Relaxed structures: InVO4

In InVO4, one V atom in 4 was replaced by Al, Zn or Se. All runs used one cell of 24 atoms, in which the atoms and the lattice relaxed.

InVO4 (P2/c), relaxed in SG4 (VASP):
{"group": "P2/c", "cell": {"a": 4.743, "b": 5.63, "c": 4.938, "beta": 92.19}, "sites": [["In", "2f", 0.5, 0.2002, 0.75], ["O", "4g", 0.209, 0.4046, 0.9541], ["O", "4g", 0.2494, 0.1234, 0.3872], ["V", "2e", 0, 0.3207, 0.25]]}

Al substituting for V in InVO4 (P2/c), 1 in 4, spin-polarized, relaxed in r2SCAN (our DFT code):
24
Lattice="-4.5275 0 -5.0038 4.9215 0 -4.949 4.7245 -5.6384 0.0274" pbc="T T T"
V 2.659 -3.803 -8.7
In 0.345 -1.11 -8.709
O 3.825 -4.915 -8.02
O 3.647 -2.251 -7.658
O 1.656 -3.366 -7.217
O 1.428 -0.698 -6.871
In 4.954 -4.515 -6.227
V 2.609 -1.796 -6.207
O -0.943 -0.707 -5.552
O 3.789 -0.698 -5.542
O -1.153 -3.356 -5.221
O 3.561 -3.366 -5.197
O 1.57 -2.251 -4.755
O 6.291 -2.243 -4.667
O 1.392 -4.915 -4.394
O 6.066 -4.919 -4.389
V 2.558 -3.803 -3.714
In 0.148 -1.132 -3.732
O 3.678 -4.919 -3.021
O 3.453 -2.243 -2.743
O 1.448 -3.356 -2.244
O 1.238 -0.707 -1.912
In 4.791 -4.515 -1.183
Al 2.412 -2.078 -1.23

Al substituting for V in InVO4 (P2/c), 1 in 4, spin-polarized, relaxed in PBEsol (our DFT code):
24
Lattice="-4.4988 0 -5.0077 4.8907 0 -4.9532 4.6948 -5.6598 0.0272" pbc="T T T"
V 2.69 -3.812 -8.726
In 0.343 -1.107 -8.716
O 3.833 -4.933 -8.044
O 3.623 -2.276 -7.682
O 1.651 -3.371 -7.225
O 1.433 -0.721 -6.883
In 4.893 -4.594 -6.208
V 2.592 -1.836 -6.212
O -0.912 -0.715 -5.53
O 3.752 -0.721 -5.541
O -1.14 -3.379 -5.259
O 3.533 -3.371 -5.199
O 1.562 -2.276 -4.742
O 6.293 -2.233 -4.63
O 1.352 -4.933 -4.38
O 6.045 -4.905 -4.397
V 2.494 -3.812 -3.698
In 0.147 -1.098 -3.735
O 3.639 -4.905 -3.019
O 3.39 -2.233 -2.787
O 1.434 -3.379 -2.212
O 1.206 -0.715 -1.94
In 4.791 -4.594 -1.208
Al 2.396 -1.998 -1.231

Al substituting for V in InVO4 (P2/c), 1 in 4, spin-polarized, relaxed in r2SCAN+D3(BJ)-ATM (our DFT code):
24
Lattice="-4.5174 0 -4.9919 4.9176 0 -4.9436 4.7175 -5.6182 0.0241" pbc="T T T"
V 2.66 -3.79 -8.686
In 0.35 -1.106 -8.694
O 3.825 -4.902 -8.008
O 3.65 -2.246 -7.645
O 1.656 -3.352 -7.207
O 1.43 -0.691 -6.86
In 4.952 -4.496 -6.22
V 2.609 -1.789 -6.198
O -0.94 -0.701 -5.542
O 3.788 -0.691 -5.535
O 3.561 -3.352 -5.188
O -1.145 -3.34 -5.208
O 1.568 -2.246 -4.75
O 6.283 -2.236 -4.666
O 1.393 -4.902 -4.387
O 6.06 -4.908 -4.386
V 2.558 -3.79 -3.709
In 0.15 -1.131 -3.726
O 3.675 -4.908 -3.018
O 3.452 -2.236 -2.738
O 1.445 -3.34 -2.244
O 1.24 -0.701 -1.909
In 4.783 -4.496 -1.184
Al 2.409 -2.069 -1.23

Al substituting for V in InVO4 (P2/c), 1 in 4, spin-polarized, relaxed in HSE06 (our DFT code):
24
Lattice="-4.5281 0 -4.9815 4.9269 0 -4.9313 4.7275 -5.635 0.0251" pbc="T T T"
V 2.636 -3.807 -8.655
In 0.349 -1.134 -8.674
O 3.811 -4.898 -7.986
O 3.649 -2.238 -7.613
O 1.665 -3.374 -7.19
O 1.444 -0.698 -6.848
In 4.971 -4.473 -6.221
V 2.613 -1.768 -6.183
O -0.937 -0.698 -5.541
O 3.782 -0.698 -5.518
O 3.561 -3.374 -5.176
O -1.15 -3.347 -5.177
O 1.577 -2.238 -4.753
O 6.286 -2.262 -4.659
O 1.415 -4.898 -4.379
O 6.075 -4.917 -4.371
V 2.59 -3.807 -3.711
In 0.15 -1.171 -3.717
O 3.679 -4.917 -3.013
O 3.468 -2.262 -2.726
O 1.449 -3.347 -2.258
O 1.236 -0.698 -1.894
In 4.783 -4.473 -1.163
Al 2.414 -2.125 -1.227

Al substituting for V in InVO4 (P2/c), 1 in 4, spin-polarized, relaxed in HISS (our DFT code):
24
Lattice="-4.498 0 -4.9517 4.907 0 -4.9134 4.7025 -5.5912 0.0192" pbc="T T T"
V 2.628 -3.779 -8.616
In 0.358 -1.126 -8.632
O 3.799 -4.86 -7.951
O 3.645 -2.216 -7.576
O 1.665 -3.354 -7.158
O 1.45 -0.69 -6.82
In 4.953 -4.427 -6.201
V 2.607 -1.749 -6.156
O -0.924 -0.684 -5.512
O 3.764 -0.69 -5.492
O 3.549 -3.354 -5.154
O -1.134 -3.323 -5.145
O 1.569 -2.216 -4.736
O 6.253 -2.251 -4.644
O 1.414 -4.86 -4.362
O 6.048 -4.881 -4.358
V 2.586 -3.779 -3.696
In 0.153 -1.169 -3.699
O 3.663 -4.881 -3.003
O 3.458 -2.251 -2.716
O 1.441 -3.323 -2.254
O 1.231 -0.684 -1.887
In 4.759 -4.427 -1.159
Al 2.402 -2.119 -1.224

Zn substituting for V in InVO4 (P2/c), 1 in 4, spin-polarized, relaxed in r2SCAN (our DFT code):
24
Lattice="-4.5765 0 -4.989 5.048 0 -4.9989 4.8122 -5.5737 -0.0049" pbc="T T T"
In 0.413 -1.088 -8.739
V 2.829 -3.831 -8.64
O 4.008 -4.899 -7.959
O 3.717 -2.217 -7.69
O 1.759 -3.344 -7.233
O 1.529 -0.647 -6.922
In 5.229 -4.345 -6.177
V 2.701 -1.733 -6.245
O 3.872 -0.647 -5.568
O -0.818 -0.548 -5.49
O 3.643 -3.344 -5.257
O -1.086 -3.27 -5.031
O 6.257 -2.389 -4.803
O 1.685 -2.217 -4.8
O 1.394 -4.899 -4.531
O 6.31 -4.936 -4.381
V 2.573 -3.831 -3.85
In 0.177 -1.276 -3.745
O 3.668 -4.936 -3.12
O 3.721 -2.389 -2.698
O 1.439 -3.27 -2.46
O 1.172 -0.548 -2.001
In 4.749 -4.345 -1.323
Zn 2.465 -1.934 -1.251

Zn substituting for V in InVO4 (P2/c), 1 in 4, spin-polarized, relaxed in PBEsol (our DFT code):
24
Lattice="-4.5174 0 -5.0184 4.9543 0 -5.0023 4.7358 -5.6474 0.0081" pbc="T T T"
In 0.382 -1.072 -8.768
V 2.701 -3.83 -8.715
O 3.917 -4.928 -8.065
O 3.658 -2.274 -7.702
O 1.677 -3.379 -7.259
O 1.495 -0.695 -6.957
In 5.036 -4.548 -6.252
V 2.641 -1.796 -6.259
O 3.787 -0.695 -5.56
O -0.854 -0.596 -5.49
O 3.605 -3.379 -5.259
O -1.087 -3.334 -5.138
O 1.624 -2.274 -4.815
O 6.256 -2.359 -4.675
O 1.365 -4.928 -4.453
O 6.161 -4.943 -4.441
V 2.581 -3.83 -3.803
In 0.164 -1.206 -3.758
O 3.639 -4.943 -3.059
O 3.543 -2.359 -2.824
O 1.415 -3.334 -2.378
O 1.182 -0.596 -2.026
In 4.763 -4.548 -1.247
Zn 2.423 -1.921 -1.249

Zn substituting for V in InVO4 (P2/c), 1 in 4, spin-polarized, relaxed in r2SCAN+D3(BJ)-ATM (our DFT code):
24
Lattice="-4.5666 0 -4.9736 5.0512 0 -4.9963 4.8089 -5.5476 -0.0114" pbc="T T T"
In 0.424 -1.089 -8.724
V 2.841 -3.817 -8.626
O 4.018 -4.883 -7.947
O 3.727 -2.209 -7.676
O 1.768 -3.326 -7.225
O 1.539 -0.636 -6.914
In 5.237 -4.317 -6.17
V 2.707 -1.723 -6.237
O 3.876 -0.636 -5.56
O -0.813 -0.539 -5.479
O 3.647 -3.326 -5.249
O -1.078 -3.251 -5.014
O 6.253 -2.385 -4.813
O 1.687 -2.209 -4.798
O 1.397 -4.883 -4.527
O 6.311 -4.923 -4.378
V 2.574 -3.817 -3.848
In 0.182 -1.27 -3.739
O 3.67 -4.923 -3.122
O 3.728 -2.385 -2.687
O 1.441 -3.251 -2.463
O 1.177 -0.539 -1.998
In 4.744 -4.317 -1.33
Zn 2.465 -1.918 -1.252

Zn substituting for V in InVO4 (P2/c), 1 in 4, spin-polarized, relaxed in HSE06 (our DFT code):
24
Lattice="-4.567 0 -4.9837 5.0253 0 -4.9824 4.7961 -5.6103 0.0007" pbc="T T T"
In 0.401 -1.081 -8.72
V 2.798 -3.857 -8.611
O 3.971 -4.917 -7.939
O 3.69 -2.229 -7.665
O 1.75 -3.378 -7.214
O 1.523 -0.673 -6.9
In 5.205 -4.357 -6.164
V 2.685 -1.743 -6.229
O 3.846 -0.673 -5.557
O -0.797 -0.558 -5.483
O 3.619 -3.378 -5.243
O -1.086 -3.292 -5.018
O 6.234 -2.399 -4.762
O 1.679 -2.229 -4.792
O 1.398 -4.917 -4.518
O 6.298 -4.941 -4.373
V 2.571 -3.857 -3.846
In 0.172 -1.323 -3.737
O 3.638 -4.941 -3.1
O 3.702 -2.399 -2.712
O 1.43 -3.292 -2.457
O 1.141 -0.558 -1.992
In 4.731 -4.357 -1.309
Zn 2.455 -1.975 -1.245

Zn substituting for V in InVO4 (P2/c), 1 in 4, spin-polarized, relaxed in HISS (our DFT code):
24
Lattice="-4.5322 0 -4.9588 4.9825 0 -4.9534 4.7574 -5.5856 0.0027" pbc="T T T"
In 0.394 -1.064 -8.673
V 2.766 -3.837 -8.573
O 3.926 -4.893 -7.899
O 3.671 -2.218 -7.62
O 1.729 -3.363 -7.178
O 1.51 -0.673 -6.863
V 2.66 -1.736 -6.194
In 5.149 -4.34 -6.138
O 3.81 -0.673 -5.525
O -0.797 -0.564 -5.466
O 3.591 -3.363 -5.209
O -1.082 -3.29 -5.003
O 1.649 -2.218 -4.767
O 6.194 -2.374 -4.721
O 1.394 -4.893 -4.489
O 6.235 -4.915 -4.351
V 2.555 -3.837 -3.814
In 0.169 -1.302 -3.717
O 3.618 -4.915 -3.078
O 3.659 -2.374 -2.708
O 1.42 -3.29 -2.431
O 1.135 -0.564 -1.969
In 4.704 -4.34 -1.291
Zn 2.435 -1.988 -1.238

Se substituting for V in InVO4 (P2/c), 1 in 4, relaxed in r2SCAN (our DFT code):
24
Lattice="-4.4834 0 -4.9731 4.9579 0 -4.9961 4.7207 -5.6289 -0.0115" pbc="T T T"
V 2.725 -3.8 -8.721
In 0.415 -1.036 -8.723
O 3.914 -4.906 -8.055
O 3.704 -2.258 -7.696
O 1.706 -3.37 -7.256
O 1.504 -0.684 -6.923
In 4.973 -4.555 -6.249
V 2.657 -1.802 -6.236
O -0.978 -0.727 -5.512
O 3.81 -0.684 -5.55
O -1.096 -3.351 -5.221
O 3.607 -3.37 -5.217
O 1.61 -2.258 -4.776
O 6.31 -2.24 -4.753
O 6.09 -4.919 -4.452
O 1.4 -4.906 -4.418
V 2.589 -3.8 -3.752
In 0.178 -1.16 -3.738
O 3.707 -4.919 -3.048
O 3.487 -2.24 -2.747
O 1.452 -3.351 -2.256
O 1.333 -0.727 -1.965
In 4.824 -4.555 -1.251
Se 2.42 -1.925 -1.252

Se substituting for V in InVO4 (P2/c), 1 in 4, relaxed in PBEsol (our DFT code):
24
Lattice="-4.4872 0 -4.9755 4.9518 0 -4.9893 4.7195 -5.641 -0.0069" pbc="T T T"
V 2.715 -3.807 -8.709
In 0.407 -1.035 -8.719
O 3.902 -4.919 -8.048
O 3.689 -2.267 -7.689
O 1.708 -3.375 -7.239
O 1.501 -0.689 -6.916
In 4.97 -4.563 -6.24
V 2.65 -1.807 -6.231
O -0.964 -0.704 -5.505
O 3.799 -0.689 -5.547
O -1.093 -3.364 -5.197
O 3.592 -3.375 -5.223
O 1.611 -2.267 -4.774
O 6.292 -2.264 -4.715
O 1.398 -4.919 -4.415
O 6.089 -4.926 -4.44
V 2.585 -3.807 -3.753
In 0.174 -1.171 -3.737
O 3.698 -4.926 -3.047
O 3.496 -2.264 -2.772
O 1.442 -3.364 -2.276
O 1.313 -0.704 -1.969
In 4.818 -4.563 -1.247
Se 2.418 -1.923 -1.249

Se substituting for V in InVO4 (P2/c), 1 in 4, relaxed in SG4 (VASP):
24
Lattice="-4.4915 0 -4.9773 4.9653 0 -4.999 4.7284 -5.6397 -0.0109" pbc="T T T"
V 2.728 -3.803 -8.722
In 0.415 -1.037 -8.729
O 3.918 -4.917 -8.064
O 3.702 -2.269 -7.702
O 1.717 -3.371 -7.249
O 1.508 -0.688 -6.922
In 4.983 -4.563 -6.251
V 2.66 -1.81 -6.241
O 3.813 -0.688 -5.559
O -0.962 -0.704 -5.512
O -1.093 -3.36 -5.206
O 3.604 -3.371 -5.232
O 1.619 -2.269 -4.779
O 6.31 -2.264 -4.729
O 1.403 -4.917 -4.417
O 6.103 -4.926 -4.448
V 2.593 -3.803 -3.759
In 0.178 -1.17 -3.741
O 3.709 -4.926 -3.056
O 3.502 -2.264 -2.774
O 1.448 -3.36 -2.276
O 1.317 -0.704 -1.97
In 4.829 -4.563 -1.253
Se 2.423 -1.929 -1.252

Se substituting for V in InVO4 (P2/c), 1 in 4, relaxed in HSE06 (our DFT code):
24
Lattice="-4.4671 0 -4.9519 4.9373 0 -4.9725 4.7022 -5.6232 -0.0103" pbc="T T T"
V 2.708 -3.786 -8.695
In 0.411 -1.025 -8.684
O 3.894 -4.887 -8.026
O 3.684 -2.253 -7.668
O 1.706 -3.368 -7.223
O 1.499 -0.701 -6.884
In 4.936 -4.554 -6.225
V 2.645 -1.812 -6.208
O -0.979 -0.755 -5.492
O 3.791 -0.701 -5.532
O 3.584 -3.368 -5.193
O -1.111 -3.345 -5.227
O 1.606 -2.253 -4.748
O 6.301 -2.226 -4.74
O 1.396 -4.887 -4.39
O 6.066 -4.891 -4.43
V 2.582 -3.786 -3.72
In 0.176 -1.164 -3.722
O 3.691 -4.891 -3.034
O 3.456 -2.226 -2.724
O 1.463 -3.345 -2.216
O 1.331 -0.755 -1.951
In 4.822 -4.554 -1.239
Se 2.41 -1.944 -1.246
